Hexagonal CuZnO2 from first principles

CuZnO2 was modelled from MgZnO2 (P-6m2; itself made from MgO by substitution) by replacing Mg by Cu.

How was it computed?
We optimised the atoms and lattice with plane-wave PBE in our DFT code, keeping the symmetry. We then ran PBE+U (GPAW; U = 5.0 eV on Cu 3d) on the result. For comparison we relaxed it with the machine-learned potential MACE-MPA-0.

Computing times, on virtual CPUs of a shared Intel Xeon (Granite Rapids) server
Method | k-points | One run
PBE (our DFT code) | 12×12×9 | 82 s on 1 CPU
PBE+U (GPAW) | 12×12×9 | not given
r2SCAN (VASP) | 12×12×9 | not given
HSE06 (our DFT code) | 7×7×5 | 4.1 min on 2 CPUs
MACE-MPA-0 | n/a | under 1 s on 1 CPU
One run is the wall time to compute the 4-atom cell from scratch, at fixed geometry with those k-points, plus any analysis of its bands, orbitals and charges, which differs between methods.

A machine-learned potential finds that this structure, once disturbed, distorts and gains at least 16 meV per atom. The density of states is a broadened average over interpolated bands, and can be 20% or more from the value at the Fermi level itself. The spins were started parallel, and another order may lie lower.

What does the calculation predict?
Formation energy (eV/atom): PBE gives −0.861, MACE-MPA-0 gives −1.008
Spin moment per atom (μB): PBE gives 0.05, PBE+U gives 0.00
Volume per atom (Å³): PBE gives 11.44, MACE-MPA-0 gives 11.37
Density of states at E_F (states/eV per atom): PBE gives 0.53, PBE+U gives 0.47

It has no band gap in PBE, and the states at the Fermi level are mainly Cu d and O p. With 16×16×12 k-points in place of 12×12×9, PBE gives a spin moment per atom of 0.00 μB. r2SCAN in the program VASP disagrees on the spin moment per atom, giving 0.25 μB.

What is known of its stability?
At 0 K, PBE finds almost no stiffness against one strain, though local-orbital PBE in the program SIESTA finds no imaginary vibration at the zone centre.

Where are the atoms?
data_CuZnO2
_symmetry_space_group_name_H-M 'P-6m2'
_symmetry_Int_Tables_number 187
_cell_length_a 3.496
_cell_length_b 3.496
_cell_length_c 4.323
_cell_angle_alpha 90
_cell_angle_beta 90
_cell_angle_gamma 120
loop_
_atom_site_label
_atom_site_fract_x
_atom_site_fract_y
_atom_site_fract_z
O1 0.6667 0.3333 0
O2 0.3333 0.6667 0.5
Cu1 0.6667 0.3333 0.5
Zn1 0.3333 0.6667 0